Relaxed structures: Sn4Si3Ge5

One point defect at a time was put into Sn4Si3Ge5: Sn-on-Si antisite (site 1 of 3); Ge vacancy (next to 3 Si and 1 Sn); Si-on-Sn antisite (site 4 of 4). The perfect cell has 36 atoms. Its lattice was held, and the atoms relaxed.

Sn4Si3Ge5 (P3m1), relaxed in r2SCAN (VASP):
{"group": "P3m1", "cell": {"a": 4.191, "c": 20.514}, "sites": [["Ge", "1a", 0, 0, 0.1204], ["Ge", "1a", 0, 0, 0.622], ["Ge", "1b", "1/3", "2/3", 0.1572], ["Ge", "1b", "1/3", "2/3", 0.7984], ["Ge", "1c", "2/3", "1/3", 0.3332], ["Si", "1a", 0, 0, 0.0034], ["Si", "1a", 0, 0, 0.5057], ["Si", "1c", "2/3", "1/3", 0.8327], ["Sn", "1b", "1/3", "2/3", 0.2864], ["Sn", "1b", "1/3", "2/3", 0.669], ["Sn", "1c", "2/3", "1/3", 0.4618], ["Sn", "1c", "2/3", "1/3", 0.9597]]}

Sn4Si3Ge5 (P3m1), relaxed in PBEsol (VASP):
{"group": "P3m1", "cell": {"a": 4.181, "c": 20.463}, "sites": [["Ge", "1a", 0, 0, 0.1205], ["Ge", "1a", 0, 0, 0.6222], ["Ge", "1b", "1/3", "2/3", 0.1571], ["Ge", "1b", "1/3", "2/3", 0.7987], ["Ge", "1c", "2/3", "1/3", 0.3332], ["Si", "1a", 0, 0, 0.0033], ["Si", "1a", 0, 0, 0.5057], ["Si", "1c", "2/3", "1/3", 0.8326], ["Sn", "1b", "1/3", "2/3", 0.2862], ["Sn", "1b", "1/3", "2/3", 0.6693], ["Sn", "1c", "2/3", "1/3", 0.4617], ["Sn", "1c", "2/3", "1/3", 0.9596]]}

A neutral Sn-on-Si antisite (site 1 of 3) in Sn4Si3Ge5 (P3m1), 36-atom cell, relaxed in r2SCAN (VASP):
{"group": "P31m", "cell": {"a": 7.259, "c": 20.514}, "sites": [["Ge", "1a", 0, 0, 0.3791], ["Ge", "1a", 0, 0, 0.8714], ["Ge", "2b", "1/3", "2/3", 0.3782], ["Ge", "2b", "1/3", "2/3", 0.8786], ["Ge", "3c", 0, 0.3317, 0.6656], ["Ge", "3c", 0, 0.6645, 0.8402], ["Ge", "3c", 0, 0.6682, 0.2035], ["Si", "1a", 0, 0, 0.4947], ["Si", "2b", "1/3", "2/3", 0.4943], ["Si", "2b", "1/3", "2/3", 0.996], ["Si", "3c", 0, 0.3366, 0.1698], ["Sn", "1a", 0, 0, 0.9975], ["Sn", "3c", 0, 0.3332, 0.5376], ["Sn", "3c", 0, 0.354, 0.0438], ["Sn", "3c", 0, 0.6642, 0.7117], ["Sn", "3c", 0, 0.668, 0.3322]]}

A neutral Sn-on-Si antisite (site 1 of 3) in Sn4Si3Ge5 (P3m1), 36-atom cell, relaxed in PBEsol (VASP):
{"group": "P31m", "cell": {"a": 7.242, "c": 20.463}, "sites": [["Ge", "1a", 0, 0, 0.3791], ["Ge", "1a", 0, 0, 0.8716], ["Ge", "2b", "1/3", "2/3", 0.378], ["Ge", "2b", "1/3", "2/3", 0.8784], ["Ge", "3c", 0, 0.3316, 0.6656], ["Ge", "3c", 0, 0.6646, 0.8404], ["Ge", "3c", 0, 0.6683, 0.2032], ["Si", "1a", 0, 0, 0.4948], ["Si", "2b", "1/3", "2/3", 0.4942], ["Si", "2b", "1/3", "2/3", 0.9959], ["Si", "3c", 0, 0.3365, 0.1699], ["Sn", "1a", 0, 0, 0.9978], ["Sn", "3c", 0, 0.3333, 0.5376], ["Sn", "3c", 0, 0.3544, 0.044], ["Sn", "3c", 0, 0.6642, 0.7119], ["Sn", "3c", 0, 0.6681, 0.3319]]}

A neutral Ge vacancy (next to 3 Si and 1 Sn) in Sn4Si3Ge5 (P3m1), 36-atom cell, relaxed in r2SCAN (VASP):
{"group": "P31m", "cell": {"a": 7.259, "c": 20.514}, "sites": [["Ge", "1a", 0, 0, 0.8458], ["Ge", "2b", "1/3", "2/3", 0.2119], ["Ge", "2b", "1/3", "2/3", 0.8465], ["Ge", "3c", 0, 0.2722, 0.3711], ["Ge", "3c", 0, 0.3336, 0.8853], ["Ge", "3c", 0, 0.6647, 0.6664], ["Si", "3c", 0, 0.3281, 0.489], ["Si", "3c", 0, 0.3343, 0.0037], ["Si", "3c", 0, 0.6508, 0.1774], ["Sn", "1a", 0, 0, 0.2231], ["Sn", "1a", 0, 0, 0.7145], ["Sn", "2b", "1/3", "2/3", 0.3422], ["Sn", "2b", "1/3", "2/3", 0.7158], ["Sn", "3c", 0, 0.6655, 0.5357], ["Sn", "3c", 0, 0.6689, 0.0487]]}

A neutral Ge vacancy (next to 3 Si and 1 Sn) in Sn4Si3Ge5 (P3m1), 36-atom cell, relaxed in PBEsol (VASP):
{"group": "P31m", "cell": {"a": 7.242, "c": 20.463}, "sites": [["Ge", "1a", 0, 0, 0.8463], ["Ge", "2b", "1/3", "2/3", 0.2127], ["Ge", "2b", "1/3", "2/3", 0.8471], ["Ge", "3c", 0, 0.2595, 0.369], ["Ge", "3c", 0, 0.3335, 0.8852], ["Ge", "3c", 0, 0.6645, 0.6658], ["Si", "3c", 0, 0.3286, 0.4871], ["Si", "3c", 0, 0.3345, 0.0042], ["Si", "3c", 0, 0.6518, 0.1785], ["Sn", "1a", 0, 0, 0.226], ["Sn", "1a", 0, 0, 0.7145], ["Sn", "2b", "1/3", "2/3", 0.3438], ["Sn", "2b", "1/3", "2/3", 0.716], ["Sn", "3c", 0, 0.6658, 0.5348], ["Sn", "3c", 0, 0.6691, 0.0496]]}

A neutral Si-on-Sn antisite (site 4 of 4) in Sn4Si3Ge5 (P3m1), 36-atom cell, relaxed in r2SCAN (VASP):
{"group": "P31m", "cell": {"a": 7.259, "c": 20.514}, "sites": [["Ge", "1a", 0, 0, 0.2016], ["Ge", "1a", 0, 0, 0.8339], ["Ge", "2b", "1/3", "2/3", 0.2014], ["Ge", "2b", "1/3", "2/3", 0.8419], ["Ge", "3c", 0, 0.3311, 0.8767], ["Ge", "3c", 0, 0.3346, 0.3797], ["Ge", "3c", 0, 0.6885, 0.6709], ["Si", "1a", 0, 0, 0.7132], ["Si", "3c", 0, 0.3313, 0.9943], ["Si", "3c", 0, 0.3355, 0.4965], ["Si", "3c", 0, 0.6662, 0.1664], ["Sn", "1a", 0, 0, 0.3323], ["Sn", "2b", "1/3", "2/3", 0.3314], ["Sn", "2b", "1/3", "2/3", 0.7133], ["Sn", "3c", 0, 0.6655, 0.0386], ["Sn", "3c", 0, 0.6703, 0.5413]]}

A neutral Si-on-Sn antisite (site 4 of 4) in Sn4Si3Ge5 (P3m1), 36-atom cell, relaxed in PBEsol (VASP):
{"group": "P31m", "cell": {"a": 7.242, "c": 20.463}, "sites": [["Ge", "1a", 0, 0, 0.2014], ["Ge", "1a", 0, 0, 0.834], ["Ge", "2b", "1/3", "2/3", 0.2011], ["Ge", "2b", "1/3", "2/3", 0.842], ["Ge", "3c", 0, 0.3309, 0.8765], ["Ge", "3c", 0, 0.3347, 0.3796], ["Ge", "3c", 0, 0.6885, 0.6711], ["Si", "1a", 0, 0, 0.7134], ["Si", "3c", 0, 0.3312, 0.9943], ["Si", "3c", 0, 0.3356, 0.4966], ["Si", "3c", 0, 0.6663, 0.1665], ["Sn", "1a", 0, 0, 0.3321], ["Sn", "2b", "1/3", "2/3", 0.331], ["Sn", "2b", "1/3", "2/3", 0.7135], ["Sn", "3c", 0, 0.6654, 0.0387], ["Sn", "3c", 0, 0.6704, 0.5414]]}
